Relaxed structures: RuO2

Shear strain was applied to RuO2 between [110] and [001]. The strain is the decrease of the right angle between them, in hundredths of a radian. Only the atoms relaxed in the strained cells.

RuO2 (P42/mnm), relaxed in rVV10 (VASP):
{"group": "P4_2/mnm", "cell": {"a": 4.541, "c": 3.157}, "sites": [["O", "4f", 0.1945, 0.8055, 0.5], ["Ru", "2a", 0, 0, 0]]}

RuO2 (P42/mnm), +1.8% shear strain between [110] and [001], relaxed in r2SCAN (our DFT code):
{"group": "C2/m", "cell": {"a": 6.336, "b": 6.336, "c": 3.106, "beta": 91.03}, "sites": [["O", "4h", 0, 0.1947, 0.5], ["O", "4i", 0.1947, 0.5, 0.0041], ["Ru", "2a", 0, 0, 0], ["Ru", "2d", 0, 0.5, 0.5]]}

RuO2 (P42/mnm), +1.8% shear strain between [110] and [001], relaxed in PBEsol (our DFT code):
{"group": "C2/m", "cell": {"a": 6.317, "b": 6.317, "c": 3.091, "beta": 91.03}, "sites": [["O", "4h", 0, 0.1939, 0.5], ["O", "4i", 0.1939, 0.5, 0.0045], ["Ru", "2a", 0, 0, 0], ["Ru", "2d", 0, 0.5, 0.5]]}

RuO2 (P42/mnm), +1.8% shear strain between [110] and [001], relaxed in rVV10 (VASP):
{"group": "C2/m", "cell": {"a": 6.422, "b": 6.422, "c": 3.157, "beta": 91.03}, "sites": [["O", "4h", 0, 0.1945, 0.5], ["O", "4i", 0.1945, 0.5, 0.0041], ["Ru", "2a", 0, 0, 0], ["Ru", "2d", 0, 0.5, 0.5]]}

RuO2 (P42/mnm), +3.6% shear strain between [110] and [001], relaxed in r2SCAN (our DFT code):
{"group": "C2/m", "cell": {"a": 6.337, "b": 6.336, "c": 3.107, "beta": 92.06}, "sites": [["O", "4h", 0, 0.1947, 0.5], ["O", "4i", 0.1947, 0.5, 0.0083], ["Ru", "2a", 0, 0, 0], ["Ru", "2d", 0, 0.5, 0.5]]}

RuO2 (P42/mnm), +3.6% shear strain between [110] and [001], relaxed in PBEsol (our DFT code):
{"group": "C2/m", "cell": {"a": 6.318, "b": 6.317, "c": 3.092, "beta": 92.06}, "sites": [["O", "4h", 0, 0.1939, 0.5], ["O", "4i", 0.1939, 0.5, 0.0091], ["Ru", "2a", 0, 0, 0], ["Ru", "2d", 0, 0.5, 0.5]]}

RuO2 (P42/mnm), +3.6% shear strain between [110] and [001], relaxed in rVV10 (VASP):
{"group": "C2/m", "cell": {"a": 6.423, "b": 6.422, "c": 3.158, "beta": 92.06}, "sites": [["O", "4h", 0, 0.1945, 0.5], ["O", "4i", 0.1945, 0.5, 0.0082], ["Ru", "2a", 0, 0, 0], ["Ru", "2d", 0, 0.5, 0.5]]}

RuO2 (P42/mnm), +5.4% shear strain between [110] and [001], relaxed in r2SCAN (our DFT code):
{"group": "C2/m", "cell": {"a": 6.339, "b": 6.336, "c": 3.107, "beta": 93.09}, "sites": [["O", "4h", 0, 0.1947, 0.5], ["O", "4i", 0.1947, 0.5, 0.0125], ["Ru", "2a", 0, 0, 0], ["Ru", "2d", 0, 0.5, 0.5]]}

RuO2 (P42/mnm), +5.4% shear strain between [110] and [001], relaxed in PBEsol (our DFT code):
{"group": "C2/m", "cell": {"a": 6.319, "b": 6.317, "c": 3.092, "beta": 93.09}, "sites": [["O", "4h", 0, 0.194, 0.5], ["O", "4i", 0.1939, 0.5, 0.0136], ["Ru", "2a", 0, 0, 0], ["Ru", "2d", 0, 0.5, 0.5]]}

RuO2 (P42/mnm), +5.4% shear strain between [110] and [001], relaxed in rVV10 (VASP):
{"group": "C2/m", "cell": {"a": 6.425, "b": 6.422, "c": 3.158, "beta": 93.09}, "sites": [["O", "4h", 0, 0.1946, 0.5], ["O", "4i", 0.1945, 0.5, 0.0123], ["Ru", "2a", 0, 0, 0], ["Ru", "2d", 0, 0.5, 0.5]]}
